Relaxed structures: MnInAlO4

One point defect at a time was put into MnInAlO4: O vacancy (next to 2 Al, 1 In and 1 Mn); O interstitial. The perfect cell has 28 atoms. Its lattice was held, and the atoms relaxed.

MnInAlO4 (Imma), spin-polarized, not the ground state, relaxed in PBEsol (VASP):
{"group": "Imma", "cell": {"a": 5.902, "b": 6.237, "c": 8.661}, "sites": [["Al", "4d", 0.25, 0.25, 0.75], ["In", "4a", 0, 0, 0], ["Mn", "4e", 0, 0.25, 0.3702], ["O", "8h", 0, 0.0401, 0.7509], ["O", "8i", 0.2464, 0.25, 0.9726]]}

A neutral O vacancy (next to 2 Al, 1 In and 1 Mn) in MnInAlO4 (Imma), 28-atom cell, spin-polarized, not the ground state, relaxed in PBEsol (VASP):
27
Lattice="-5.9024 0 0 0 -6.2373 0 0 0 8.6606" pbc="T T T"
O -4.459 -4.746 0.269
O -1.443 -4.746 0.269
In 0 -0.25 0.683
Mn -2.951 -1.436 1.026
O -2.951 -5.882 2.141
Al -4.318 -4.494 2.115
Al -1.584 -4.494 2.115
O 0 -3.463 2.11
O -2.951 -3.219 2.173
Mn 0 -1.694 3.234
O -4.418 -4.669 4.013
O -1.484 -4.669 4.013
In -2.951 -0.001 4.273
In -2.951 -3.129 4.419
O -4.4 -1.551 4.535
O -1.502 -1.551 4.535
Mn 0 -4.755 5.449
O 0 -2.874 6.411
O -2.951 -0.226 6.446
O -2.951 -2.86 6.511
Al -4.466 -1.481 6.506
Al -1.436 -1.481 6.506
O 0 -0.243 6.489
Mn -2.951 -4.703 7.562
O -4.472 -1.614 8.394
O -1.43 -1.614 8.394
In 0 -3.251 8.5

A neutral O interstitial in MnInAlO4 (Imma), 28-atom cell, spin-polarized, not the ground state, relaxed in PBEsol (VASP):
29
Lattice="-5.9024 0 0 0 -6.2373 0 0 0 8.6606" pbc="T T T"
O -4.454 -4.64 0.214
O -1.448 -4.64 0.214
Mn -2.951 -1.427 1.111
Al -4.345 -4.605 2.145
Al -1.558 -4.605 2.145
O 0 -3.521 2.138
O -2.951 -5.863 2.169
O -2.951 -3.264 2.169
O -5.146 -0.123 2.164
O -0.756 -0.123 2.164
Mn 0 -1.816 3.328
O -4.399 -4.617 4.098
O -1.503 -4.617 4.098
In -2.951 -6.202 4.316
In -2.951 -3.09 4.375
O -4.384 -1.531 4.606
O -1.519 -1.531 4.606
Mn 0 -4.665 5.453
O -2.951 -2.842 6.517
O 0 -2.845 6.484
Al -4.42 -1.53 6.502
Al -1.482 -1.53 6.502
O -2.951 -0.212 6.488
O 0 -0.222 6.487
Mn -2.951 -4.651 7.514
O -4.453 -1.534 8.401
O -1.449 -1.534 8.401
In 0 -6.203 8.626
In 0 -3.088 8.635
